Relaxed structures from a DFT study of interstitial Ta in CdSe (P63mc)

They can include metastable forms and reference structures, such as a clean host or a free molecule. Learned potentials proposed many of the starting structures, and made any amorphous part.

A periodic cell (Cd24Se24Ta, charge +3, atomic moments summing to 1.4 μB), relaxed in r2SCAN+rVV10:
49
Lattice="8.6326 0 -7.0431 -4.3163 7.476 -7.0431 4.3163 7.476 7.0431" pbc="T T T"
Ta 4.341 7.475 -13.22
Se 4.398 4.897 -7.862
Se 2.008 8.673 -7.867
Se 6.483 8.867 -7.847
Cd 6.108 13.4 -7.167
Cd 8.552 2.99 -7.138
Cd 2.283 6.206 -7.008
Cd 6.388 6.38 -7.009
Cd 4.193 9.848 -7.006
Cd 4.388 2.406 -6.93
Cd -0.115 9.963 -6.928
Cd 8.67 10.051 -6.919
Se -2.33 6.378 -4.553
Se 8.631 2.256 -4.536
Se 6.694 13.819 -4.548
Se 6.436 6.179 -4.399
Se 2.139 6.319 -4.397
Se 4.417 9.946 -4.396
Se 4.231 2.507 -4.308
Se 8.703 9.909 -4.297
Se 0.068 10.028 -4.311
Cd 0.015 5.015 -3.662
Cd 4.389 12.444 -3.671
Cd 8.599 4.933 -3.643
Cd 4.25 5.019 -3.486
Cd 6.531 8.653 -3.479
Cd 2.24 8.789 -3.459
Cd 0.073 12.519 -3.479
Cd 2.082 1.258 -3.44
Cd 6.356 1.314 -3.417
Cd -2.033 8.809 -3.396
Cd 8.669 12.35 -3.413
Se 8.35 4.8 -1.009
Se -0.055 5.321 -1.027
Se 4.597 12.321 -1.029
Se 4.199 4.934 -0.849
Se 6.581 8.66 -0.844
Se 2.164 8.831 -0.83
Se 0.011 12.64 -0.751
Se 1.92 1.172 -0.701
Se 10.98 8.586 -0.712
Cd 2.548 13.482 -0.153
Cd 6.328 6.201 0.032
Cd 2.174 6.349 0.029
Cd 4.416 9.867 0.026
Se 2.166 6.147 2.675
Se 6.543 6.27 2.681
Se 4.268 9.982 2.678
Cd 2.206 8.617 3.598

A periodic cell (Cd24Se24Ta, charge +1, atomic moments summing to 1.4 μB), relaxed in r2SCAN+rVV10:
49
Lattice="8.6326 0 -7.0431 -4.3163 7.476 -7.0431 4.3163 7.476 7.0431" pbc="T T T"
Ta 4.279 7.866 -13.373
Cd 4.344 4.983 -10.501
Cd 2.034 8.746 -10.341
Cd 6.598 8.741 -10.333
Se 4.423 4.883 -7.88
Se 1.968 8.621 -7.748
Se 6.53 8.859 -7.735
Cd 2.295 6.137 -6.974
Cd 6.41 6.344 -6.97
Cd 4.192 9.783 -6.986
Cd -0.162 9.952 -6.879
Cd 8.683 10.196 -6.932
Se -2.309 6.397 -4.593
Se 6.674 13.861 -4.59
Se 6.468 6.171 -4.358
Se 2.169 6.305 -4.36
Se 4.401 9.982 -4.373
Se 8.63 2.164 -4.333
Se 4.279 2.498 -4.332
Se 0.024 10.043 -4.256
Se 8.681 9.975 -4.304
Cd 8.629 4.796 -3.715
Cd -0.086 5.122 -3.708
Cd 4.464 12.525 -3.683
Cd 2.119 1.265 -3.454
Cd 4.28 4.99 -3.463
Cd 6.526 8.673 -3.497
Cd 10.813 8.657 -3.474
Cd 2.221 8.804 -3.471
Cd 0.057 12.551 -3.432
Se 8.302 4.672 -1.066
Se -0.047 5.393 -1.072
Se 4.669 12.222 -1.042
Se 6.558 8.597 -0.851
Se 2.113 1.043 -0.787
Se 4.17 4.928 -0.826
Se 10.778 8.421 -0.805
Se 2.15 8.878 -0.826
Se 0.025 12.758 -0.763
Cd -0.06 3 -0.206
Cd 10.358 5.88 -0.165
Cd 2.62 13.471 -0.181
Cd 6.361 6.121 0.015
Cd 2.153 6.387 0.028
Cd 4.428 9.822 0.071
Cd 8.697 9.849 0.075
Se 2.149 6.169 2.658
Se 6.544 6.256 2.656
Se 4.285 10.021 2.713

A periodic cell (Cd24Se24Ta, charge +1, atomic moments summing to 2.6 μB), relaxed in r2SCAN+rVV10:
49
Lattice="8.6326 0 -7.0431 -4.3163 7.476 -7.0431 4.3163 7.476 7.0431" pbc="T T T"
Ta 4.31 7.472 -13.263
Cd 4.339 4.893 -10.439
Se 4.384 4.905 -7.834
Se 2.029 8.687 -7.821
Se 6.507 8.824 -7.835
Cd 2.264 6.207 -6.987
Cd 6.424 6.331 -6.995
Cd 4.237 9.842 -6.992
Cd 4.372 2.404 -6.94
Cd -0.124 9.954 -6.911
Cd 8.671 10.076 -6.934
Se 8.607 2.261 -4.519
Se -2.338 6.367 -4.516
Se 6.686 13.819 -4.505
Se 6.447 6.182 -4.378
Se 2.131 6.309 -4.371
Se 4.392 9.97 -4.376
Se 4.257 2.511 -4.314
Se 8.68 9.925 -4.307
Se 0.04 10.05 -4.285
Cd 8.613 4.877 -3.683
Cd -0.07 5.063 -3.687
Cd 4.435 12.499 -3.673
Cd 2.101 1.27 -3.451
Cd 4.253 5.015 -3.478
Cd 10.827 8.648 -3.459
Cd 6.511 8.669 -3.484
Cd 2.214 8.793 -3.468
Cd 6.366 1.295 -3.381
Cd -2.075 8.805 -3.399
Se 8.402 4.781 -1.028
Se -0.04 5.256 -1.026
Se 4.587 12.319 -1.017
Se 2.017 1.176 -0.766
Se 4.219 4.933 -0.843
Se 6.558 8.645 -0.847
Se 10.89 8.607 -0.771
Se 2.159 8.814 -0.832
Se 0.035 12.623 -0.768
Cd -0.054 2.88 -0.149
Cd 10.446 5.977 -0.118
Cd 2.547 13.529 -0.128
Cd 6.375 6.169 0.013
Cd 2.168 6.326 0.018
Cd 4.404 9.869 0.033
Se 2.16 6.169 2.664
Se 6.548 6.272 2.659
Se 4.276 9.999 2.676
Cd 4.386 5.081 3.581

A periodic cell (Cd24Se24Ta, charge -1, atomic moments summing to 1.4 μB), relaxed in r2SCAN+rVV10:
49
Lattice="8.6326 0 -7.0431 -4.3163 7.476 -7.0431 4.3163 7.476 7.0431" pbc="T T T"
Ta 4.269 7.844 -13.392
Cd 4.361 4.994 -10.497
Cd 6.561 8.712 -10.383
Cd 1.976 8.77 -10.318
Se 4.49 4.92 -7.876
Se 6.546 8.874 -7.778
Se 1.924 8.628 -7.724
Cd 6.08 13.293 -7.166
Cd 4.372 2.412 -6.964
Cd 2.344 6.144 -6.974
Cd 4.189 9.746 -7.011
Cd 6.471 6.382 -6.94
Cd 8.665 10.244 -6.911
Se -2.344 6.402 -4.7
Se 6.709 13.907 -4.577
Se 2.138 6.325 -4.366
Se 4.374 9.965 -4.398
Se 8.576 2.151 -4.317
Se 4.237 2.528 -4.327
Se 6.461 6.183 -4.337
Se 8.659 9.974 -4.288
Se -0.013 10.081 -4.236
Cd 8.625 4.769 -3.753
Cd -0.127 5.139 -3.731
Cd 4.503 12.522 -3.733
Cd 4.253 5.021 -3.458
Cd 6.493 8.691 -3.467
Cd 2.182 8.825 -3.469
Cd 2.095 1.269 -3.415
Cd 10.791 8.655 -3.414
Se 8.334 4.651 -1.082
Se -0.029 5.399 -1.09
Se 4.82 12.13 -1.1
Se 2.126 0.943 -0.766
Se 4.177 4.933 -0.822
Se 10.706 8.367 -0.766
Se 6.567 8.57 -0.828
Se 2.133 8.917 -0.82
Se 0.097 12.798 -0.747
Cd 2.779 13.403 -0.263
Cd -0.056 2.974 -0.229
Cd 6.393 6.087 0.029
Cd 2.164 6.414 0.011
Cd 4.433 9.787 0.114
Cd 4.08 2.482 0.18
Se 2.132 6.189 2.647
Se 6.558 6.253 2.668
Se 4.259 10.029 2.743
Cd 4.354 5.128 3.623

A periodic cell (Cd24Se24Ta, charge +5), relaxed in r2SCAN+rVV10:
49
Lattice="8.6326 0 -7.0431 -4.3163 7.476 -7.0431 4.3163 7.476 7.0431" pbc="T T T"
Ta 4.519 7.583 -12.801
Se 4.419 4.893 -7.907
Se 2.008 8.665 -7.919
Se 6.474 8.86 -7.903
Cd 8.47 2.961 -7.279
Cd 6.396 6.379 -7.089
Cd 4.189 9.862 -7.106
Cd 2.344 6.228 -7.045
Cd 8.668 10.013 -6.959
Se 6.823 13.88 -4.679
Se 8.681 2.25 -4.551
Se -2.307 6.402 -4.578
Se 6.412 6.254 -4.481
Se 4.424 9.927 -4.499
Se 2.243 6.361 -4.448
Se 0.166 10.081 -4.379
Se 4.223 2.552 -4.334
Se 8.701 9.876 -4.344
Cd 2.11 1.251 -3.478
Cd 0.432 4.873 -3.47
Cd 4.322 5.053 -3.465
Cd 8.608 5.406 -3.515
Cd 6.502 8.699 -3.474
Cd 2.286 8.788 -3.452
Cd 4.136 12.265 -3.538
Cd 6.257 1.276 -3.437
Cd 10.851 8.699 -3.382
Cd -1.853 8.885 -3.392
Cd 8.614 12.263 -3.421
Cd 0.076 12.52 -3.381
Se 8.373 4.846 -0.987
Se 4.654 12.302 -0.987
Se 4.209 4.914 -0.855
Se 0.027 5.351 -0.945
Se 6.549 8.636 -0.854
Se 2.179 8.837 -0.842
Se 10.926 8.627 -0.675
Se 0.037 12.619 -0.676
Se 1.835 1.095 -0.621
Cd 10.491 6.005 -0.267
Cd 2.532 13.429 -0.293
Cd 6.32 6.189 0.048
Cd 4.416 9.848 0.048
Cd 4.201 2.47 0.063
Cd 2.264 6.387 0.074
Cd 8.642 9.881 0.08
Se 2.258 6.234 2.711
Se 6.522 6.273 2.699
Se 4.297 9.986 2.7

A periodic cell (Cd24Se24Ta, atomic moments summing to 0.8 μB), relaxed in r2SCAN+rVV10:
49
Lattice="8.6326 0 -7.0431 -4.3163 7.476 -7.0431 4.3163 7.476 7.0431" pbc="T T T"
Ta 4.235 7.896 -13.39
Cd 4.345 5 -10.51
Cd 1.984 8.77 -10.313
Se 4.483 4.888 -7.891
Se 6.525 8.864 -7.776
Se 1.924 8.621 -7.724
Cd 6.074 13.295 -7.19
Cd 2.355 6.138 -6.984
Cd 6.449 6.367 -6.952
Cd 4.179 9.757 -7.001
Cd 8.658 10.216 -6.929
Se -2.312 6.378 -4.664
Se 6.681 13.902 -4.591
Se 2.159 6.327 -4.375
Se 4.384 9.965 -4.39
Se 8.596 2.123 -4.312
Se 4.246 2.522 -4.327
Se 6.472 6.164 -4.349
Se 8.647 9.982 -4.302
Se -0.008 10.084 -4.243
Cd 8.638 4.762 -3.745
Cd -0.092 5.134 -3.716
Cd 4.476 12.514 -3.716
Cd 4.264 5.017 -3.458
Cd 6.503 8.666 -3.48
Cd 10.788 8.683 -3.45
Cd 2.183 8.825 -3.475
Cd 2.104 1.273 -3.412
Cd -2.032 8.688 -3.332
Se 8.321 4.652 -1.079
Se -0.022 5.42 -1.082
Se 4.784 12.158 -1.083
Se 2.112 0.975 -0.758
Se 4.17 4.941 -0.822
Se 10.73 8.37 -0.788
Se 6.559 8.572 -0.837
Se 2.138 8.909 -0.826
Se 0.093 12.783 -0.729
Cd -0.056 3.006 -0.237
Cd 2.753 13.435 -0.238
Cd 6.385 6.092 0.03
Cd 2.166 6.417 0.038
Cd 4.43 9.794 0.098
Cd 8.681 9.86 0.083
Cd 4.098 2.493 0.176
Se 2.136 6.195 2.669
Se 6.552 6.26 2.672
Se 4.275 10.031 2.732
Cd 4.357 5.122 3.644

A periodic cell (Cd24Se24Ta, atomic moments summing to 2 μB), relaxed in r2SCAN+rVV10:
49
Lattice="8.6326 0 -7.0431 -4.3163 7.476 -7.0431 4.3163 7.476 7.0431" pbc="T T T"
Ta 4.299 7.781 -13.361
Cd 4.355 4.979 -10.481
Cd 2.037 8.744 -10.356
Cd 6.574 8.762 -10.338
Se 4.432 4.902 -7.863
Se 1.961 8.625 -7.756
Se 6.545 8.87 -7.736
Cd 6.039 13.34 -7.191
Cd 2.294 6.145 -6.967
Cd 6.433 6.356 -6.966
Cd 4.193 9.767 -6.988
Cd -0.168 9.953 -6.863
Cd 8.689 10.223 -6.918
Se -2.336 6.42 -4.617
Se 6.694 13.855 -4.584
Se 8.62 2.183 -4.363
Se 6.458 6.184 -4.354
Se 2.158 6.314 -4.354
Se 4.391 9.986 -4.377
Se 4.276 2.502 -4.331
Se 8.684 9.973 -4.293
Se 0.02 10.061 -4.239
Cd 8.622 4.8 -3.738
Cd -0.106 5.129 -3.729
Cd 4.474 12.536 -3.689
Cd 4.27 4.992 -3.466
Cd 6.514 8.688 -3.489
Cd 2.215 8.812 -3.463
Cd 2.119 1.267 -3.443
Cd 10.813 8.651 -3.447
Se 8.308 4.657 -1.083
Se -0.053 5.353 -1.082
Se 4.699 12.196 -1.05
Se 2.112 1.039 -0.777
Se 4.167 4.926 -0.83
Se 10.767 8.414 -0.788
Se 6.564 8.59 -0.847
Se 2.143 8.883 -0.819
Se 0.044 12.774 -0.769
Cd -0.077 2.953 -0.201
Cd 2.664 13.467 -0.193
Cd 6.369 6.109 0.003
Cd 2.14 6.382 0.005
Cd 4.431 9.806 0.088
Cd 8.701 9.862 0.076
Se 2.143 6.178 2.642
Se 6.55 6.262 2.644
Se 4.28 10.023 2.723
Cd 4.37 5.107 3.6

A periodic cell (Cd24Se24Ta, charge +2, atomic moments summing to 2.1 μB), relaxed in r2SCAN+rVV10:
49
Lattice="8.6326 0 -7.0431 -4.3163 7.476 -7.0431 4.3163 7.476 7.0431" pbc="T T T"
Ta 4.339 7.487 -13.261
Cd 4.353 4.878 -10.429
Se 4.38 4.893 -7.827
Se 2.04 8.679 -7.842
Se 6.501 8.83 -7.826
Cd 2.259 6.204 -6.991
Cd 6.405 6.34 -6.99
Cd 4.23 9.857 -6.997
Cd 4.383 2.387 -6.943
Cd -0.099 9.964 -6.932
Cd 8.663 10.084 -6.93
Se 8.634 2.258 -4.493
Se -2.331 6.362 -4.504
Se 6.691 13.799 -4.515
Se 6.45 6.176 -4.375
Se 2.131 6.305 -4.374
Se 4.401 9.965 -4.379
Se 4.264 2.5 -4.318
Se 8.686 9.916 -4.305
Se 0.051 10.035 -4.309
Cd 8.616 4.882 -3.657
Cd -0.053 5.051 -3.668
Cd 4.422 12.486 -3.676
Cd 2.095 1.281 -3.461
Cd 4.256 5.007 -3.49
Cd 6.52 8.661 -3.483
Cd 2.221 8.789 -3.467
Cd 0.076 12.531 -3.471
Cd 6.377 1.282 -3.403
Cd -2.043 8.791 -3.386
Se 8.384 4.805 -1.004
Se -0.058 5.254 -1.01
Se 4.558 12.343 -1.017
Se 4.211 4.943 -0.851
Se 2.013 1.203 -0.771
Se 10.915 8.594 -0.776
Se 6.55 8.665 -0.845
Se 2.147 8.819 -0.832
Se 0.004 12.629 -0.779
Cd -0.051 2.893 -0.112
Cd 10.442 5.98 -0.116
Cd 2.522 13.549 -0.132
Cd 6.349 6.196 0.021
Cd 2.157 6.329 0.016
Cd 4.388 9.887 0.018
Se 2.164 6.151 2.66
Se 6.547 6.278 2.667
Se 4.268 10.001 2.664
Cd 2.198 8.628 3.571

A periodic cell (Cd24Se24Ta, charge +4, atomic moments summing to 0.7 μB), relaxed in r2SCAN+rVV10:
49
Lattice="8.6326 0 -7.0431 -4.3163 7.476 -7.0431 4.3163 7.476 7.0431" pbc="T T T"
Ta 4.684 7.305 -12.856
Se 4.402 4.957 -7.908
Se 1.963 8.73 -7.869
Se 6.46 8.853 -7.922
Cd 8.41 2.879 -7.175
Cd 6.442 6.373 -7.091
Cd 4.189 9.85 -7.057
Cd 4.264 2.474 -6.966
Cd 2.327 6.286 -7.023
Cd 8.609 10.072 -6.987
Se 8.614 2.173 -4.575
Se 6.771 13.915 -4.621
Se 6.479 6.156 -4.476
Se -2.172 6.279 -4.538
Se 4.428 9.885 -4.452
Se 2.224 6.369 -4.416
Se 8.631 9.926 -4.381
Se 4.186 2.545 -4.326
Se 0.107 10.097 -4.276
Cd 4.396 12.329 -3.665
Cd 8.653 5.095 -3.58
Cd 0.41 4.831 -3.475
Cd 4.317 5.042 -3.479
Cd 6.525 8.604 -3.49
Cd 10.774 8.718 -3.477
Cd 2.112 1.221 -3.406
Cd 6.293 1.354 -3.41
Cd 2.252 8.809 -3.42
Cd -2.016 8.907 -3.445
Cd 8.559 12.313 -3.428
Cd 0.113 12.58 -3.386
Se 8.428 4.827 -0.981
Se 4.719 12.285 -1.048
Se 4.223 4.972 -0.85
Se 0.033 5.262 -0.938
Se 6.528 8.629 -0.864
Se 10.781 8.727 -0.82
Se 2.132 8.855 -0.806
Se 1.917 1.163 -0.589
Se 0.042 12.749 -0.611
Cd 2.632 13.524 -0.477
Cd 10.423 6.183 -0.205
Cd 6.369 6.179 0.05
Cd 4.399 9.852 0.028
Cd 2.226 6.378 0.084
Cd 4.195 2.561 0.156
Se 2.24 6.21 2.724
Se 6.612 6.244 2.716
Se 4.307 9.933 2.682

A periodic cell (Cd24Se24Ta, charge -1), relaxed in r2SCAN+rVV10:
49
Lattice="8.6326 0 -7.0431 -4.3163 7.476 -7.0431 4.3163 7.476 7.0431" pbc="T T T"
Ta 4.361 7.519 -11.611
Cd 4.335 5.599 -9.688
Cd 6.051 8.464 -9.682
Cd 2.754 8.426 -9.625
Se 4.25 4.79 -7.245
Se 2.002 8.823 -7.197
Se 6.63 8.763 -7.191
Cd -0.4 9.918 -6.783
Cd 2.101 6.238 -6.656
Cd 6.433 6.157 -6.674
Cd 4.342 9.974 -6.665
Se 8.762 2.525 -5.003
Se -2.133 6.271 -5.029
Se 6.497 13.81 -5.024
Se 4.723 2.258 -4.177
Se -0.399 9.765 -4.164
Se 8.682 10.455 -4.171
Se 6.459 6.241 -4.059
Se 4.33 10.004 -4.05
Se 2.159 6.234 -4.042
Cd 8.657 4.825 -3.692
Cd -0.185 5.043 -3.709
Cd 4.527 12.62 -3.734
Cd 4.299 4.74 -3.475
Cd 1.969 8.866 -3.507
Cd 6.711 8.852 -3.52
Se 0.062 12.377 -1.254
Se 2.107 1.296 -1.248
Se 10.694 8.655 -1.24
Se 4.544 12.55 -1.066
Se 8.585 4.734 -1.034
Se -0.221 5.114 -1.048
Se 4.221 4.872 -0.797
Se 6.567 8.673 -0.842
Se 2.125 8.803 -0.827
Cd -0.125 2.518 -0.561
Cd 10.794 6.109 -0.582
Cd 2.218 13.706 -0.604
Cd 6.472 6.122 -0.168
Cd 2.045 6.235 -0.176
Cd 4.384 10.026 -0.211
Cd 8.779 9.649 0.267
Cd 0.173 10.239 0.267
Se 2.112 6.246 2.491
Se 6.529 6.191 2.494
Se 4.358 10.019 2.46
Cd 4.316 4.863 3.132
Cd 2.074 8.818 3.159
Cd 6.619 8.791 3.157

A periodic cell (Cd24Se24Ta, charge +5), relaxed in HSE06:
49
Lattice="8.6326 0 -7.0431 -4.3163 7.476 -7.0431 4.3163 7.476 7.0431" pbc="T T T"
Ta 4.517 7.586 -12.826
Se 4.425 4.894 -7.907
Se 2.011 8.659 -7.923
Se 6.475 8.864 -7.901
Cd 6.405 6.382 -7.088
Cd 4.184 9.865 -7.105
Cd 2.346 6.221 -7.046
Cd -0.094 9.961 -6.961
Cd 8.671 10.018 -6.948
Se 6.832 13.881 -4.691
Se 8.675 2.237 -4.573
Se -2.323 6.412 -4.593
Se 6.411 6.254 -4.476
Se 4.422 9.918 -4.496
Se 2.251 6.356 -4.446
Se 0.159 10.082 -4.359
Se 4.228 2.546 -4.331
Se 8.703 9.877 -4.334
Cd 0.431 4.88 -3.474
Cd 4.323 5.048 -3.461
Cd 8.606 5.4 -3.519
Cd 6.506 8.694 -3.469
Cd 2.285 8.784 -3.451
Cd 4.118 12.25 -3.532
Cd 6.256 1.271 -3.44
Cd 10.856 8.699 -3.38
Cd -1.857 8.886 -3.385
Cd 8.606 12.259 -3.419
Cd 0.072 12.527 -3.382
Se 8.384 4.851 -0.989
Se 4.638 12.308 -0.982
Se 0.027 5.335 -0.948
Se 4.203 4.925 -0.847
Se 6.549 8.633 -0.847
Se 2.182 8.841 -0.837
Se 10.941 8.618 -0.661
Se 0.038 12.64 -0.663
Se 1.847 1.102 -0.633
Cd -0.156 2.954 -0.254
Cd 10.492 6.002 -0.272
Cd 2.53 13.441 -0.303
Cd 6.323 6.182 0.045
Cd 4.419 9.851 0.048
Cd 2.253 6.393 0.078
Cd 8.641 9.878 0.087
Se 2.251 6.24 2.717
Se 6.517 6.266 2.697
Se 4.295 9.992 2.701
Cd 6.42 8.727 3.536

A periodic cell (Cd24Se24Ta, charge +4, net moment 1 μB), relaxed in HSE06:
49
Lattice="8.6326 0 -7.0431 -4.3163 7.476 -7.0431 4.3163 7.476 7.0431" pbc="T T T"
Ta 4.67 7.311 -12.892
Se 4.401 4.959 -7.904
Se 1.974 8.725 -7.871
Se 6.458 8.849 -7.922
Cd 8.414 2.866 -7.176
Cd 6.452 6.368 -7.089
Cd 4.19 9.859 -7.057
Cd 4.264 2.471 -6.961
Cd 2.32 6.282 -7.024
Cd 8.61 10.063 -6.975
Se 8.601 2.142 -4.584
Se -2.214 6.304 -4.566
Se 6.794 13.935 -4.621
Se 6.483 6.164 -4.47
Se 4.419 9.887 -4.452
Se 2.231 6.356 -4.414
Se 8.636 9.924 -4.368
Se 4.191 2.543 -4.324
Se 0.103 10.096 -4.274
Cd 4.402 12.331 -3.662
Cd 8.653 5.09 -3.579
Cd 0.393 4.844 -3.485
Cd 4.325 5.038 -3.476
Cd 6.521 8.611 -3.486
Cd 10.78 8.722 -3.466
Cd 2.113 1.221 -3.418
Cd 6.291 1.357 -3.408
Cd 2.248 8.801 -3.422
Cd -2.02 8.911 -3.445
Cd 8.56 12.308 -3.422
Cd 0.108 12.583 -3.402
Se 8.44 4.841 -0.977
Se 4.7 12.29 -1.042
Se 0.034 5.238 -0.941
Se 6.526 8.628 -0.858
Se 4.223 4.977 -0.843
Se 10.789 8.72 -0.803
Se 2.14 8.855 -0.806
Se 1.93 1.159 -0.592
Se 0.048 12.744 -0.609
Cd 2.624 13.529 -0.491
Cd 10.432 6.183 -0.202
Cd 4.401 9.855 0.033
Cd 6.371 6.179 0.051
Cd 2.218 6.378 0.08
Cd 4.207 2.563 0.157
Se 2.23 6.22 2.722
Se 6.614 6.24 2.718
Se 4.312 9.94 2.688

A periodic cell (Cd24Se24Ta, charge +3, net moment 2 μB), relaxed in HSE06:
49
Lattice="8.6326 0 -7.0431 -4.3163 7.476 -7.0431 4.3163 7.476 7.0431" pbc="T T T"
Ta 4.331 7.475 -13.228
Se 4.402 4.904 -7.869
Se 2.014 8.671 -7.874
Se 6.478 8.861 -7.857
Cd 6.117 13.404 -7.175
Cd 8.552 2.981 -7.141
Cd 2.285 6.205 -7.012
Cd 6.398 6.378 -7.012
Cd 4.193 9.85 -7.012
Cd 4.379 2.411 -6.926
Cd -0.11 9.961 -6.924
Cd 8.668 10.044 -6.921
Se -2.353 6.394 -4.564
Se 6.715 13.829 -4.559
Se 8.629 2.241 -4.546
Se 6.437 6.187 -4.401
Se 2.144 6.31 -4.4
Se 4.407 9.947 -4.402
Se 4.231 2.503 -4.304
Se 8.702 9.905 -4.3
Se 0.066 10.033 -4.309
Cd 0.007 5.025 -3.66
Cd 4.388 12.444 -3.668
Cd 8.598 4.935 -3.644
Cd 4.255 5.014 -3.481
Cd 6.528 8.659 -3.478
Cd 2.234 8.784 -3.462
Cd 0.066 12.52 -3.469
Cd 2.082 1.252 -3.439
Cd 6.361 1.316 -3.423
Cd -2.034 8.814 -3.405
Cd 8.673 12.346 -3.419
Se 8.365 4.807 -1.006
Se -0.048 5.304 -1.021
Se 4.59 12.326 -1.023
Se 4.195 4.935 -0.843
Se 6.578 8.652 -0.84
Se 2.169 8.831 -0.829
Se 1.919 1.162 -0.689
Se 10.977 8.589 -0.697
Se 0.016 12.644 -0.732
Cd 2.544 13.479 -0.151
Cd 6.329 6.192 0.031
Cd 2.173 6.353 0.031
Cd 4.419 9.868 0.027
Se 2.163 6.16 2.682
Se 6.537 6.261 2.683
Se 4.276 9.989 2.682
Cd 2.21 8.626 3.602

A periodic cell (Cd24Se24Ta, charge +2, net moment 3 μB), relaxed in HSE06:
49
Lattice="8.6326 0 -7.0431 -4.3163 7.476 -7.0431 4.3163 7.476 7.0431" pbc="T T T"
Ta 4.332 7.483 -13.265
Cd 4.352 4.882 -10.442
Se 2.046 8.678 -7.851
Se 4.379 4.903 -7.839
Se 6.493 8.824 -7.838
Cd 2.257 6.203 -6.996
Cd 6.412 6.336 -6.996
Cd 4.229 9.861 -7.001
Cd 4.378 2.395 -6.943
Cd -0.097 9.958 -6.935
Cd 8.661 10.073 -6.933
Se 8.631 2.253 -4.498
Se -2.341 6.371 -4.507
Se 6.699 13.806 -4.517
Se 6.452 6.184 -4.378
Se 2.137 6.296 -4.378
Se 4.393 9.965 -4.382
Se 4.263 2.498 -4.318
Se 8.687 9.918 -4.309
Se 0.05 10.035 -4.312
Cd 8.616 4.888 -3.653
Cd -0.054 5.053 -3.662
Cd 4.42 12.486 -3.668
Cd 2.098 1.274 -3.459
Cd 4.262 5.002 -3.486
Cd 6.519 8.668 -3.483
Cd 2.216 8.784 -3.47
Cd 0.068 12.529 -3.466
Cd 6.38 1.282 -3.411
Cd -2.047 8.793 -3.397
Se 8.403 4.817 -0.997
Se -0.051 5.236 -1.001
Se 4.543 12.35 -1.006
Se 2.008 1.195 -0.761
Se 4.212 4.943 -0.846
Se 10.914 8.599 -0.763
Se 6.548 8.663 -0.842
Se 2.153 8.816 -0.833
Se 0.006 12.626 -0.767
Cd -0.05 2.879 -0.112
Cd 10.457 5.989 -0.118
Cd 2.509 13.549 -0.129
Cd 6.353 6.191 0.02
Cd 2.157 6.329 0.017
Cd 4.39 9.888 0.019
Se 2.162 6.166 2.665
Se 6.539 6.268 2.668
Se 4.279 10.002 2.668
Cd 2.2 8.64 3.577

A periodic cell (Cd24Se24Ta, charge +1, net moment 2 μB), relaxed in HSE06:
49
Lattice="8.6326 0 -7.0431 -4.3163 7.476 -7.0431 4.3163 7.476 7.0431" pbc="T T T"
Ta 4.286 7.878 -13.381
Cd 4.349 4.985 -10.509
Cd 2.042 8.747 -10.355
Cd 6.593 8.75 -10.335
Se 4.418 4.893 -7.885
Se 1.981 8.62 -7.763
Se 6.524 8.853 -7.739
Cd 2.288 6.138 -6.978
Cd 6.417 6.341 -6.971
Cd 4.192 9.788 -6.989
Cd -0.158 9.94 -6.88
Cd 8.68 10.194 -6.934
Se -2.317 6.414 -4.589
Se 6.684 13.863 -4.589
Se 6.468 6.177 -4.357
Se 2.172 6.298 -4.364
Se 4.394 9.979 -4.375
Se 8.632 2.156 -4.315
Se 4.281 2.495 -4.334
Se 0.025 10.039 -4.258
Se 8.683 9.976 -4.307
Cd 8.627 4.793 -3.709
Cd -0.087 5.121 -3.705
Cd 4.467 12.523 -3.677
Cd 2.124 1.261 -3.453
Cd 4.282 4.984 -3.46
Cd 6.527 8.68 -3.493
Cd 10.811 8.656 -3.465
Cd 2.217 8.799 -3.469
Cd 0.052 12.548 -3.437
Se -0.047 5.387 -1.07
Se 8.323 4.688 -1.049
Se 4.642 12.237 -1.029
Se 2.123 1.025 -0.79
Se 4.176 4.923 -0.821
Se 10.768 8.405 -0.804
Se 6.552 8.601 -0.844
Se 2.153 8.872 -0.822
Se 0.019 12.762 -0.768
Cd -0.064 2.998 -0.211
Cd 10.37 5.895 -0.162
Cd 2.602 13.48 -0.175
Cd 6.365 6.122 0.014
Cd 2.15 6.38 0.02
Cd 4.425 9.827 0.07
Cd 8.702 9.85 0.073
Se 2.144 6.174 2.655
Se 6.543 6.249 2.658
Se 4.289 10.016 2.712

A periodic cell (Cd24Se24Ta, charge -1), relaxed in HSE06:
49
Lattice="8.6326 0 -7.0431 -4.3163 7.476 -7.0431 4.3163 7.476 7.0431" pbc="T T T"
Ta 4.368 7.517 -11.602
Cd 4.342 5.575 -9.694
Cd 6.063 8.473 -9.694
Cd 2.734 8.438 -9.629
Se 4.257 4.818 -7.248
Se 2.021 8.806 -7.2
Se 6.607 8.757 -7.201
Cd -0.386 9.904 -6.8
Cd 2.096 6.234 -6.659
Cd 6.441 6.156 -6.674
Cd 4.339 9.98 -6.666
Se 8.744 2.501 -5.002
Se -2.148 6.276 -5.024
Se 6.517 13.809 -5.014
Se 4.681 2.281 -4.2
Se -0.363 9.784 -4.187
Se 8.681 10.405 -4.193
Se 2.156 6.227 -4.055
Se 6.474 6.242 -4.068
Se 4.324 10.01 -4.062
Cd 8.656 4.808 -3.703
Cd -0.19 5.056 -3.717
Cd 4.534 12.621 -3.737
Cd 4.304 4.758 -3.463
Cd 6.694 8.847 -3.502
Cd 1.98 8.855 -3.493
Se 2.093 1.294 -1.229
Se 10.708 8.646 -1.225
Se 0.066 12.397 -1.237
Se -0.217 5.112 -1.057
Se 4.535 12.547 -1.07
Se 8.589 4.74 -1.043
Se 4.209 4.876 -0.784
Se 6.572 8.663 -0.823
Se 2.13 8.813 -0.811
Cd -0.126 2.525 -0.554
Cd 10.794 6.108 -0.568
Cd 2.223 13.713 -0.591
Cd 6.47 6.112 -0.172
Cd 2.038 6.243 -0.178
Cd 4.391 10.026 -0.208
Cd 8.789 9.672 0.245
Cd 0.153 10.238 0.248
Se 2.103 6.241 2.487
Se 6.534 6.185 2.489
Se 4.359 10.031 2.46
Cd 4.314 4.882 3.15
Cd 2.093 8.807 3.175
Cd 6.599 8.78 3.175
